Relaxed structures: C4H8N3O4As

Hydrostatic pressure was applied to C4H8N3O4As. The atoms and the lattice relaxed at each pressure.

C4H8N3O4As (P1), relaxed in r2SCAN+D3(BJ) (doubtful):
20
Lattice="4.5684 -0.0362 0.0089 -1.0237 6.306 0.0061 -0.126 -0.3526 6.6743" pbc="T T T"
O 0.815 3.555 0.288
As 3.246 6.203 0.627
O 3.057 1.026 0.858
H 2.734 4.836 0.958
H 1.759 0.55 1.445
O 0.883 0.202 1.85
H 2.51 2.966 2.203
H 0.809 4.697 2.887
H 4.005 1.262 3.047
C 2.169 3.069 3.22
C 1.236 3.984 3.583
N 3.607 1.306 3.976
C 2.666 2.194 4.217
H 4.002 0.681 4.704
N 0.766 4.049 4.849
H 0.094 4.797 5.16
N 2.15 2.288 5.469
C 1.161 3.178 5.834
O -0.811 5.975 5.761
H 2.471 1.64 6.228

C4H8N3O4As (P1), relaxed in rVV10:
20
Lattice="4.6376 -0.0631 0.0376 -1.0765 6.2871 0.0833 -0.0833 -0.262 6.7566" pbc="T T T"
O 0.904 3.581 0.377
As 3.297 6.162 0.75
O 3.159 1.044 0.943
H 2.76 4.778 1.069
H 1.818 0.533 1.514
O 0.938 0.168 1.911
H 2.437 2.941 2.268
H 0.745 4.691 2.972
H 3.98 1.259 3.082
C 2.142 3.072 3.303
C 1.21 3.997 3.676
N 3.638 1.329 4.042
C 2.696 2.226 4.307
H 4.081 0.725 4.772
N 0.791 4.099 4.97
H 0.122 4.856 5.287
N 2.236 2.36 5.591
O 0.292 -0.214 5.822
C 1.245 3.26 5.973
H 2.589 1.727 6.361

C4H8N3O4As (P1), at 0.5 GPa, relaxed in r2SCAN+D3(BJ) (doubtful):
20
Lattice="4.5526 -0.0805 -0.0144 -1.0817 6.1913 -0.0277 -0.1589 -0.3903 6.625" pbc="T T T"
O 0.727 3.438 0.241
As 3.159 6.029 0.575
O 3.027 0.966 0.835
H 2.647 4.664 0.904
H 1.749 0.518 1.441
O 0.866 0.187 1.855
H 2.505 2.898 2.152
H 0.782 4.619 2.826
H 3.985 1.189 3.001
C 2.141 2.989 3.162
C 1.199 3.897 3.519
N 3.561 1.213 3.919
C 2.616 2.098 4.154
H 3.946 0.581 4.647
N 0.703 3.94 4.776
H 0.014 4.674 5.083
N 2.075 2.172 5.397
O -0.918 5.811 5.683
C 1.072 3.049 5.751
H 2.392 1.521 6.154

C4H8N3O4As (P1), at 0.5 GPa, relaxed in rVV10:
20
Lattice="4.6168 -0.1017 0.0255 -1.1262 6.1755 0.0508 -0.0993 -0.2933 6.7224" pbc="T T T"
O 0.816 3.474 0.338
As 3.215 6.002 0.711
O 3.124 0.993 0.927
H 2.681 4.617 1.021
H 1.803 0.508 1.52
O 0.916 0.16 1.924
H 2.44 2.87 2.228
H 0.722 4.606 2.919
H 3.978 1.19 3.057
C 2.123 2.993 3.258
C 1.18 3.91 3.623
N 3.607 1.244 4.007
C 2.661 2.138 4.263
H 4.042 0.639 4.741
N 0.736 3.994 4.909
H 0.055 4.742 5.223
N 2.178 2.258 5.539
O 0.272 -0.246 5.797
C 1.17 3.142 5.909
H 2.527 1.624 6.31

C4H8N3O4As (P1), at 1 GPa, relaxed in r2SCAN+D3(BJ) (doubtful):
20
Lattice="4.5483 -0.1131 -0.0246 -1.128 6.0846 -0.0523 -0.1739 -0.4171 6.5873" pbc="T T T"
O 0.66 3.342 0.208
As 3.099 5.877 0.543
O 3.006 0.913 0.823
H 2.594 4.509 0.865
H 1.739 0.49 1.443
O 0.849 0.178 1.862
H 2.515 2.838 2.12
H 0.77 4.548 2.783
H 3.983 1.128 2.976
C 2.131 2.92 3.123
C 1.181 3.821 3.474
N 3.536 1.136 3.883
C 2.59 2.019 4.113
H 3.917 0.504 4.614
N 0.664 3.848 4.721
H -0.04 4.571 5.026
N 2.029 2.079 5.346
O -0.987 5.675 5.626
C 1.014 2.944 5.69
H 2.342 1.426 6.103

C4H8N3O4As (P1), at 1 GPa, relaxed in rVV10:
20
Lattice="4.6002 -0.1308 0.0119 -1.1646 6.0849 0.0167 -0.1187 -0.3303 6.6882" pbc="T T T"
O 0.735 3.384 0.294
As 3.144 5.871 0.666
O 3.085 0.946 0.906
H 2.615 4.484 0.972
H 1.785 0.487 1.52
O 0.892 0.155 1.931
H 2.459 2.818 2.192
H 0.714 4.542 2.867
H 3.985 1.132 3.035
C 2.117 2.93 3.214
C 1.164 3.84 3.571
N 3.581 1.169 3.972
C 2.631 2.061 4.219
H 4.004 0.56 4.711
N 0.692 3.904 4.847
H -0.002 4.642 5.158
N 2.121 2.163 5.485
O 0.241 -0.288 5.769
C 1.101 3.036 5.842
H 2.462 1.525 6.255

C4H8N3O4As (P1), at 2 GPa, relaxed in r2SCAN+D3(BJ) (doubtful):
20
Lattice="4.5303 -0.1603 -0.0376 -1.1905 5.9471 -0.0815 -0.1931 -0.4522 6.5159" pbc="T T T"
O 0.565 3.226 0.168
As 3.005 5.671 0.506
O 2.966 0.836 0.805
H 2.51 4.303 0.819
H 1.726 0.449 1.444
O 0.826 0.164 1.871
H 2.524 2.754 2.068
H 0.752 4.455 2.709
H 3.97 1.042 2.935
C 2.112 2.828 3.06
C 1.154 3.723 3.398
N 3.492 1.031 3.826
C 2.545 1.914 4.046
H 3.865 0.395 4.559
N 0.61 3.732 4.634
H -0.111 4.443 4.932
N 1.957 1.957 5.266
O -1.081 5.494 5.533
C 0.931 2.812 5.594
H 2.262 1.299 6.021

C4H8N3O4As (P1), at 2 GPa, relaxed in rVV10:
20
Lattice="4.5741 -0.1755 -0.0066 -1.2222 5.948 -0.0438 -0.1462 -0.3991 6.621" pbc="T T T"
O 0.604 3.25 0.216
As 3.023 5.664 0.591
O 3.015 0.872 0.869
H 2.499 4.28 0.897
H 1.746 0.452 1.514
O 0.846 0.14 1.938
H 2.52 2.745 2.135
H 0.729 4.45 2.777
H 4.008 1.036 3.003
C 2.126 2.835 3.14
C 1.158 3.734 3.478
N 3.543 1.044 3.912
C 2.592 1.937 4.141
H 3.938 0.422 4.657
N 0.633 3.763 4.734
H -0.086 4.483 5.037
N 2.029 2.005 5.385
C 0.994 2.865 5.719
O -1.044 5.567 5.666
H 2.353 1.359 6.155
